Relaxed structures: Si2GeO6

Hydrostatic pressure was applied to Si2GeO6. The atoms and the lattice relaxed at each pressure.

Si2GeO6 (C222), at 5 GPa, relaxed in r2SCAN (VASP):
{"group": "C222", "cell": {"a": 5.063, "b": 8.833, "c": 5.624}, "sites": [["Ge", "2b", 0, 0.5, 0], ["O", "4h", 0, 0.2169, 0.5], ["O", "8l", 0.213, 0.3975, 0.1739], ["Si", "4k", 0.25, 0.25, 0.3361]]}

Si2GeO6 (C222), at 5 GPa, relaxed in PBE (VASP):
{"group": "C222", "cell": {"a": 5.106, "b": 8.896, "c": 5.661}, "sites": [["Ge", "2b", 0, 0.5, 0], ["O", "4h", 0, 0.2167, 0.5], ["O", "8l", 0.2148, 0.3981, 0.174], ["Si", "4k", 0.25, 0.25, 0.336]]}

Si2GeO6 (C222), at 10 GPa, relaxed in r2SCAN (VASP):
{"group": "C222", "cell": {"a": 5.012, "b": 8.572, "c": 5.632}, "sites": [["Ge", "2c", 0, 0.5, 0.5], ["O", "4g", 0, 0.2162, 0], ["O", "8l", 0.2202, 0.4014, 0.6754], ["Si", "4k", 0.25, 0.25, 0.8368]]}

Si2GeO6 (C222), at 10 GPa, relaxed in PBE (VASP):
{"group": "C222", "cell": {"a": 5.05, "b": 8.627, "c": 5.666}, "sites": [["Ge", "2b", 0, 0.5, 0], ["O", "4h", 0, 0.2157, 0.5], ["O", "8l", 0.2221, 0.4021, 0.1755], ["Si", "4k", 0.25, 0.25, 0.3367]]}

Si2GeO6 (C222), at 20 GPa, relaxed in r2SCAN (VASP):
{"group": "C222", "cell": {"a": 5.12, "b": 5.561, "c": 6.291}, "sites": [["Ge", "2b", 0, 0.5, 0], ["O", "4h", 0, 0.2396, 0.5], ["O", "8l", 0.2461, 0.476, 0.1936], ["Si", "4k", 0.25, 0.25, 0.3533]]}

Si2GeO6 (C222), at 20 GPa, relaxed in PBE (VASP):
{"group": "C222", "cell": {"a": 5.158, "b": 5.665, "c": 6.315}, "sites": [["Ge", "2b", 0, 0.5, 0], ["O", "4h", 0, 0.2385, 0.5], ["O", "8l", 0.247, 0.4742, 0.1936], ["Si", "4k", 0.25, 0.25, 0.3531]]}
